Relaxed structures: Ba4Se3Te

In Ba4Se3Te, a fraction x of the Se atoms was replaced by S. Every composition used one cell of 8 atoms with 3 of these sites, and the atoms and the lattice relaxed.

Ba4Se3Te (Pmmm), relaxed in HSE06 (our DFT code):
{"group": "Pmmm", "cell": {"a": 4.757, "b": 6.758, "c": 9.542}, "sites": [["Ba", "1a", 0, 0, 0], ["Ba", "1c", 0, 0, 0.5], ["Ba", "2t", 0.5, 0.5, 0.2624], ["Se", "1g", 0, 0.5, 0.5], ["Se", "2s", 0.5, 0, 0.2533], ["Te", "1e", 0, 0.5, 0]]}

Ba4Se3Te (Pmmm), relaxed in LDA (VASP):
{"group": "Pmmm", "cell": {"a": 4.65, "b": 6.603, "c": 9.325}, "sites": [["Ba", "1a", 0, 0, 0], ["Ba", "1c", 0, 0, 0.5], ["Ba", "2t", 0.5, 0.5, 0.2625], ["Se", "1g", 0, 0.5, 0.5], ["Se", "2s", 0.5, 0, 0.2527], ["Te", "1e", 0, 0.5, 0]]}

Ba4Se3Te (Pmmm), relaxed in rev-vdW-DF2 (CP2K):
{"group": "Pmmm", "cell": {"a": 4.778, "b": 6.778, "c": 9.571}, "sites": [["Ba", "1a", 0, 0, 0], ["Ba", "1c", 0, 0, 0.5], ["Ba", "2t", 0.5, 0.5, 0.2617], ["Se", "1g", 0, 0.5, 0.5], ["Se", "2s", 0.5, 0, 0.2523], ["Te", "1e", 0, 0.5, 0]]}

Ba4Se2STe (Pmmm), relaxed in PBEsol (our DFT code):
{"group": "Pmmm", "cell": {"a": 4.639, "b": 6.627, "c": 9.345}, "sites": [["Ba", "1a", 0, 0, 0], ["Ba", "1c", 0, 0, 0.5], ["Ba", "2t", 0.5, 0.5, 0.2696], ["S", "1g", 0, 0.5, 0.5], ["Se", "2s", 0.5, 0, 0.2542], ["Te", "1e", 0, 0.5, 0]]}

Ba4Se2STe (Pmmm), relaxed in r2SCAN (our DFT code):
{"group": "Pmmm", "cell": {"a": 4.713, "b": 6.731, "c": 9.488}, "sites": [["Ba", "1a", 0, 0, 0], ["Ba", "1c", 0, 0, 0.5], ["Ba", "2t", 0.5, 0.5, 0.2695], ["S", "1g", 0, 0.5, 0.5], ["Se", "2s", 0.5, 0, 0.2547], ["Te", "1e", 0, 0.5, 0]]}

Ba4Se2STe (Pmmm), relaxed in LDA (VASP):
{"group": "Pmmm", "cell": {"a": 4.597, "b": 6.564, "c": 9.258}, "sites": [["Ba", "1a", 0, 0, 0], ["Ba", "1c", 0, 0, 0.5], ["Ba", "2t", 0.5, 0.5, 0.2697], ["S", "1g", 0, 0.5, 0.5], ["Se", "2s", 0.5, 0, 0.2539], ["Te", "1e", 0, 0.5, 0]]}

Ba4Se2STe (Pmmm), relaxed in rev-vdW-DF2 (CP2K):
{"group": "Pmmm", "cell": {"a": 4.723, "b": 6.735, "c": 9.496}, "sites": [["Ba", "1a", 0, 0, 0], ["Ba", "1c", 0, 0, 0.5], ["Ba", "2t", 0.5, 0.5, 0.2688], ["S", "1g", 0, 0.5, 0.5], ["Se", "2s", 0.5, 0, 0.2536], ["Te", "1e", 0, 0.5, 0]]}

Ba4SeS2Te (Pmmm), relaxed in PBEsol (our DFT code):
{"group": "Pmmm", "cell": {"a": 4.625, "b": 6.573, "c": 9.274}, "sites": [["Ba", "1a", 0, 0, 0], ["Ba", "1c", 0, 0, 0.5], ["Ba", "2t", 0.5, 0.5, 0.2624], ["S", "2s", 0.5, 0, 0.2538], ["Se", "1g", 0, 0.5, 0.5], ["Te", "1e", 0, 0.5, 0]]}

Ba4SeS2Te (Pmmm), relaxed in rev-vdW-DF2 (CP2K):
{"group": "Pmmm", "cell": {"a": 4.706, "b": 6.679, "c": 9.425}, "sites": [["Ba", "1a", 0, 0, 0], ["Ba", "1c", 0, 0, 0.5], ["Ba", "2t", 0.5, 0.5, 0.2616], ["S", "2s", 0.5, 0, 0.2529], ["Se", "1g", 0, 0.5, 0.5], ["Te", "1e", 0, 0.5, 0]]}

Ba4S3Te (Pmmm), relaxed in HSE06 (our DFT code):
{"group": "Pmmm", "cell": {"a": 4.626, "b": 6.618, "c": 9.316}, "sites": [["Ba", "1a", 0, 0, 0], ["Ba", "1c", 0, 0, 0.5], ["Ba", "2t", 0.5, 0.5, 0.2696], ["S", "1g", 0, 0.5, 0.5], ["S", "2s", 0.5, 0, 0.2561], ["Te", "1e", 0, 0.5, 0]]}

Ba4S3Te (Pmmm), relaxed in PBEsol (our DFT code):
{"group": "Pmmm", "cell": {"a": 4.569, "b": 6.532, "c": 9.198}, "sites": [["Ba", "1a", 0, 0, 0], ["Ba", "1c", 0, 0, 0.5], ["Ba", "2t", 0.5, 0.5, 0.2695], ["S", "1g", 0, 0.5, 0.5], ["S", "2s", 0.5, 0, 0.2554], ["Te", "1e", 0, 0.5, 0]]}

Ba4S3Te (Pmmm), relaxed in r2SCAN (our DFT code):
{"group": "Pmmm", "cell": {"a": 4.641, "b": 6.632, "c": 9.338}, "sites": [["Ba", "1a", 0, 0, 0], ["Ba", "1c", 0, 0, 0.5], ["Ba", "2t", 0.5, 0.5, 0.2695], ["S", "1g", 0, 0.5, 0.5], ["S", "2s", 0.5, 0, 0.2559], ["Te", "1e", 0, 0.5, 0]]}

Ba4S3Te (Pmmm), relaxed in LDA (VASP):
{"group": "Pmmm", "cell": {"a": 4.529, "b": 6.471, "c": 9.114}, "sites": [["Ba", "1a", 0, 0, 0], ["Ba", "1c", 0, 0, 0.5], ["Ba", "2t", 0.5, 0.5, 0.2696], ["S", "1g", 0, 0.5, 0.5], ["S", "2s", 0.5, 0, 0.2551], ["Te", "1e", 0, 0.5, 0]]}

Ba4S3Te (Pmmm), relaxed in rev-vdW-DF2 (CP2K):
{"group": "Pmmm", "cell": {"a": 4.65, "b": 6.632, "c": 9.343}, "sites": [["Ba", "1a", 0, 0, 0], ["Ba", "1c", 0, 0, 0.5], ["Ba", "2t", 0.5, 0.5, 0.2687], ["S", "1g", 0, 0.5, 0.5], ["S", "2s", 0.5, 0, 0.2545], ["Te", "1e", 0, 0.5, 0]]}
